Relaxed structures: Cs2NaTiBr6

The outermost plane of Br on both faces of a (110) film of Cs2NaTiBr6 was replaced by Cl or I. The film has 20 atoms in its cell. They relaxed, at the in-plane lattice that an earlier step gave it.

A (110) film of Cs2NaTiBr6, about 8 Å thick, spin-polarized, relaxed in PBEsol:
20
Lattice="7.6763 0 0 0 10.8559 0 0 0 20.4562" pbc="T T F"
Br 1.936 0 6.678
Br 5.74 0 6.678
Ti 3.838 0 8.23
Br 3.838 2.617 8.269
Na 3.838 5.428 8.346
Br 3.838 8.239 8.269
Cs 0 2.436 8.582
Cs 0 8.42 8.582
Br 1.714 5.428 10.161
Br 5.963 5.428 10.161
Br 2.124 0 10.295
Br 5.552 0 10.295
Cs 3.838 2.992 11.874
Cs 3.838 7.864 11.874
Na 0 0 12.111
Br 0 2.811 12.188
Ti 0 5.428 12.226
Br 0 8.045 12.188
Br 1.902 5.428 13.778
Br 5.774 5.428 13.778

A (110) film of Cs2NaTiBr6, about 8 Å thick, spin-polarized, relaxed in r2SCAN:
20
Lattice="7.6763 0 0 0 10.8559 0 0 0 20.4562" pbc="T T F"
Br 1.974 0 6.503
Br 5.702 0 6.503
Ti 3.838 0 8.143
Br 3.838 2.646 8.23
Br 3.838 8.21 8.23
Na 3.838 5.428 8.399
Cs 0 2.468 8.454
Cs 0 8.388 8.454
Br 2.101 0 10.215
Br 5.575 0 10.215
Br 1.737 5.428 10.241
Br 5.939 5.428 10.241
Cs 3.838 2.96 12.002
Cs 3.838 7.896 12.002
Na 0 0 12.057
Br 0 2.782 12.226
Br 0 8.074 12.226
Ti 0 5.428 12.313
Br 1.864 5.428 13.953
Br 5.812 5.428 13.953

A (110) film of Cs2NaTiBr6, about 8 Å thick, with Cl for the outermost Br, spin-polarized, relaxed in PBEsol:
20
Lattice="7.6763 0 0 0 10.8559 0 0 0 20.0993" pbc="T T F"
Cl 2 0 6.702
Cl 5.676 0 6.702
Ti 3.838 0 8.081
Br 3.838 2.617 8.09
Na 3.838 5.428 8.144
Br 3.838 8.238 8.09
Cs 0 2.385 8.403
Cs 0 8.471 8.403
Br 1.7 5.428 9.931
Br 5.976 5.428 9.931
Br 2.138 0 10.168
Br 5.538 0 10.168
Cs 3.838 3.043 11.696
Cs 3.838 7.813 11.696
Na 0 0 11.956
Br 0 2.81 12.009
Ti 0 5.428 12.019
Br 0 8.045 12.009
Cl 1.838 5.428 13.397
Cl 5.838 5.428 13.397

A (110) film of Cs2NaTiBr6, about 8 Å thick, with Cl for the outermost Br, spin-polarized, relaxed in r2SCAN:
20
Lattice="7.6763 0 0 0 10.8559 0 0 0 20.0993" pbc="T T F"
Cl 1.988 0 6.581
Cl 5.689 0 6.581
Ti 3.838 0 7.964
Br 3.838 2.65 7.991
Br 3.838 8.206 7.991
Na 3.838 5.428 8.2
Cs 0 2.448 8.324
Cs 0 8.408 8.324
Br 1.724 5.428 10.013
Br 5.953 5.428 10.013
Br 2.115 0 10.086
Br 5.562 0 10.086
Cs 3.838 2.98 11.775
Cs 3.838 7.876 11.775
Na 0 0 11.899
Br 0 2.778 12.108
Ti 0 5.428 12.135
Br 0 8.078 12.108
Cl 1.851 5.428 13.519
Cl 5.826 5.428 13.519

A (110) film of Cs2NaTiBr6, about 8 Å thick, with I for the outermost Br, spin-polarized, relaxed in PBEsol:
20
Lattice="7.6763 0 0 0 10.8559 0 0 0 20.0993" pbc="T T F"
I 1.885 0 6.191
I 5.791 0 6.191
Ti 3.838 0 8.016
Br 3.838 2.616 8.1
Br 3.838 8.24 8.1
Na 3.838 5.428 8.195
Cs 0 2.493 8.397
Cs 0 8.363 8.397
Br 2.099 0 10.049
Br 5.577 0 10.049
Br 1.739 5.428 10.051
Br 5.937 5.428 10.051
Cs 3.838 2.935 11.702
Cs 3.838 7.921 11.702
Na 0 0 11.905
Br 0 2.812 12
Br 0 8.043 12
Ti 0 5.428 12.083
I 1.953 5.428 13.908
I 5.724 5.428 13.908

A (110) film of Cs2NaTiBr6, about 8 Å thick, with I for the outermost Br, spin-polarized, relaxed in r2SCAN:
20
Lattice="7.6763 0 0 0 10.8559 0 0 0 20.0993" pbc="T T F"
I 1.901 0 6.025
I 5.776 0 6.025
Ti 3.838 0 7.902
Br 3.838 2.651 8.037
Br 3.838 8.205 8.037
Cs 0 2.544 8.304
Na 3.838 5.428 8.256
Cs 0 8.311 8.304
Br 2.08 0 9.966
Br 5.596 0 9.966
Br 1.758 5.428 10.134
Br 5.918 5.428 10.134
Na 0 0 11.843
Cs 3.838 2.883 11.796
Cs 3.838 7.972 11.796
Br 0 2.777 12.062
Br 0 8.079 12.062
Ti 0 5.428 12.197
I 1.938 5.428 14.075
I 5.739 5.428 14.075
